Cd8SeTe7 (P-4m2)

The starting structure is that of CdTe (F-43m), with 1/8 of the Te replaced by Se in one ordered arrangement.

Our DFT code relaxed the cell in r2SCAN, with our DFT code's soft PAW datasets, plane waves to 500 eV, Gaussian smearing of 0.02 eV. That geometry also served for G0W0@r2SCAN (VASP).

Computing times, on virtual CPUs of a shared AMD EPYC server
Method | k-points | One run
r2SCAN (our DFT code) | 3×3×4 | 73 s on 2 CPUs
r2SCAN+D3(BJ)-ATM (our DFT code) | 3×3×4 | 47 s on 2 CPUs
TASK (GPAW) | 3×3×4 | not given
HSE06 (our DFT code) | 2×2×2 | 90 s on 2 CPUs
HSE12 (our DFT code) | 2×2×2 | 1.7 min on 2 CPUs
HSE06 (VASP) | 2×2×2 | not given
G0W0@r2SCAN (VASP) | 1×1×2 | not given
evGW0@PBEsol (VASP) | 1×1×2 | not given
One run is the wall time to compute the 16-atom cell from scratch, at fixed geometry with those k-points, plus any analysis of its bands, orbitals and charges, which differs between methods.

The G0W0@r2SCAN gap is rough, as its basis and k-mesh aren't fully converged. Spin-orbit coupling is left out of the properties listed below, though the crystal holds Te. For the thermal conductivity, force constants were fitted to randomly displaced supercells, with k-meshes of their own, for the phonons' Boltzmann equation with three-phonon, four-phonon and isotope scattering. The crystal is perfect, ordered and at its 0 K volume, and conduction and scattering by electrons are left out. With r2SCAN or PBEsol, half of about 90 measured crystals came within a fifth and nine in ten within a factor of 2, not counting the softest and most anharmonic, for which no value is given. Heat that tunnels between modes is added, by Wigner's formula. A random alloy can conduct several times less than an ordered one, and tens of times less if its masses differ widely. A learned potential lacks long-range dipole forces, and is typically 10 to 25% from DFT.

The crystal is tetragonal (P-4m2). Its primitive cell in POSCAR format:
Cd8SeTe7
1.0
9.2053 0 0
0 9.2053 0
0 0 6.494
Se Cd Te
1 8 7
Direct
0 0 0
0.5 0.2484 0.7459
0.5 0.7516 0.7459
0.7604 0 0.2372
0.7516 0.5 0.2541
0 0.7604 0.7628
0 0.2396 0.7628
0.2484 0.5 0.2541
0.2396 0 0.2372
0.5 0.5 0
0.5 0 0.0013
0.7539 0.2461 0.5
0.7539 0.7539 0.5
0 0.5 0.9987
0.2461 0.7539 0.5
0.2461 0.2461 0.5

Method | Band gap (eV) | Formation energy (eV/atom) | Volume per atom (Å³) | Mean lattice thermal conductivity at 300 K (W/(m K))
r2SCAN | 1.08 | −0.587 | 34.39 | 4.60
G0W0@r2SCAN | 1.32 | n/a | n/a | n/a

In r2SCAN the gap is direct; the valence edge is mainly Te p; the conduction edge is mainly Cd s and Te s. The self-consistent evGW0@PBEsol in the program VASP gives a band gap of 1.15 eV. Local-orbital BLYP+D3(BJ) in the program SIESTA disagrees on the formation energy, giving −0.269 eV/atom. PBEsol+D3(BJ) in the program Quantum ESPRESSO disagrees on the formation energy, giving −0.283 eV/atom.

At 0 K, r2SCAN finds no imaginary vibration at the zone centre.